Crystal record: ScAlIn2N4 (P2/m)

This crystal was derived from ScInN2 (R-3m; itself made from ScN by substitution) by making a 1 + 1 superlattice of Sc and Al (11-20) planes ({110} on the underlying cubic axes).

Method
Structure relaxed by PBE in our DFT code. Also run on that structure: the hybrid HSEsol (our DFT code) and LAK (VASP). Relaxed separately: the machine-learned potential PET-OMat-S.

Computing times, on virtual CPUs of a shared Intel Xeon (Granite Rapids) server
Method | k-points | One run
PBE (our DFT code) | 8×5×5 | 38 s on 1 CPU
LAK (VASP) | 8×5×5 | not given
HSEsol (our DFT code) | 4×3×3 | 58 s on 1 CPU
PET-OMat-S | n/a | under 1 s on 1 CPU
One run is the wall time to compute the 8-atom cell from scratch, at fixed geometry with those k-points, plus any analysis of its bands, orbitals and charges, which differs between methods.

The HSEsol k-mesh misses a band edge, which was reached by a step of 0.11 eV along the PBE bands.

Structure
Monoclinic, P2/m (No. 10), with a = 5.525 Å, b = 3.202 Å, c = 5.532 Å, β = 109.4°
N 2m (0.730, 0, 0.253), 2n (0.275, 1/2, 0.271)
Al 1g (1/2, 0, 1/2)
Sc 1e (1/2, 1/2, 0)
In 1a (0, 0, 0), 1f (0, 1/2, 1/2)

Sc has 6 N at 2.23 to 2.24 Å; Al has 6 N at 2.15 to 2.16 Å; In has 6 N at 2.28 to 2.37 Å.

Properties
Property | Method and value
Band gap (eV) | PBE gives 0.76, HSEsol gives 1.82, LAK gives 1.55
Formation energy (eV/atom) | PBE gives −0.476, PET-OMat-S gives −0.555
Volume per atom (Å³) | PBE gives 11.54, PET-OMat-S gives 11.54
Bulk modulus (GPa) | PBE gives 186, PET-OMat-S gives 180
Shear modulus (GPa) | PBE gives 106, PET-OMat-S gives 101

In PBE the gap is indirect; the valence edge is mainly N p; the conduction edge is mainly N s and In s.

Stability
At 0 K, PBE finds no imaginary vibration at the zone centre.